AgCuNiSn (Pmmm)

AgCuNiSn was modelled from AgCuPdSn (Pmmm; itself made from Pd2CuSn by substitution) by replacing Pd by Ni.

r2SCAN: meta-GGA DFT (our DFT code), gave the structure
HSE06: hybrid DFT (our DFT code), at the r2SCAN geometry
PBEsol: plane-wave DFT (VASP), relaxed for itself
PET-OMat-S: machine-learned potential, relaxed for itself

Computing times, on virtual CPUs of a shared AMD EPYC server
Method | k-points | One run
r2SCAN (our DFT code) | 8×8×10 | 41 s on 1 CPU
r2SCAN (VASP) | 8×8×10 | not given
PBEsol (VASP) | 8×8×10 | not given
r2SCAN+rVV10 (our DFT code) | 8×8×10 | 24 s on 1 CPU
HSE06 (our DFT code) | 7×7×8 | 71 s on 2 CPUs
PET-OMat-S | n/a | under 1 s on 1 CPU
PBEsol+DMFT (w2dynamics) | 12×10×10 | not given
One run is the wall time to compute the 4-atom cell from scratch, at fixed geometry with those k-points, plus any analysis of its bands, orbitals and charges, which differs between methods. DMFT's k-points and times are for primitive cells, which can have fewer atoms, and one run covers its bands and all the iterations of its loop.

A machine-learned potential finds that this structure, once disturbed, distorts and gains at least 13 meV per atom. The properties listed below are for a state with no moment on Ni. The Fermi velocity is from interpolated bands, which at times puts it 10 to 20% too low. HSE06 tends to make a metal's bands too wide and its moments too large, so a GGA is often nearer to measurement. The density of states is a broadened average over interpolated bands, and can be 20% or more from the value at the Fermi level itself.

Orthorhombic, Pmmm (No. 47), with a = 3.469 Å, b = 4.040 Å, c = 4.266 Å
Cu 1d (1/2, 0, 1/2)
Ni 1f (1/2, 1/2, 0)
Ag 1g (0, 1/2, 1/2)
Sn 1a (0, 0, 0)

Property | r2SCAN | HSE06 | PBEsol | PET-OMat-S
Formation energy (eV/atom) | 0.078 | n/a | −0.014 | 0.011
Volume per atom (Å³) | 14.95 | n/a | 14.68 | 15.36
Bulk modulus (GPa) | n/a | n/a | n/a | 113
Density of states at E_F (states/eV per atom) | 0.41 | 0.29 | 0.44 | n/a
Mean Fermi velocity (10⁵ m/s) | 7.3 | 9.5 | 6.8 | n/a

It has no band gap in r2SCAN. It has none in HSE06 either. Dynamical mean-field theory (PBEsol+DMFT in w2dynamics; U = 8.5 eV and J = 0.93 eV on Ni d) describes the paramagnet at 600 K. Such results depend on U and J. The paramagnet is a Fermi liquid. It has a mass enhancement of 1.2 and no large unscreened d moment.

At 0 K, PET-OMat-S finds it unstable, with imaginary vibration in a supercell of 64 atoms (down to 57i cm⁻¹). In r2SCAN it is unstable against its elements.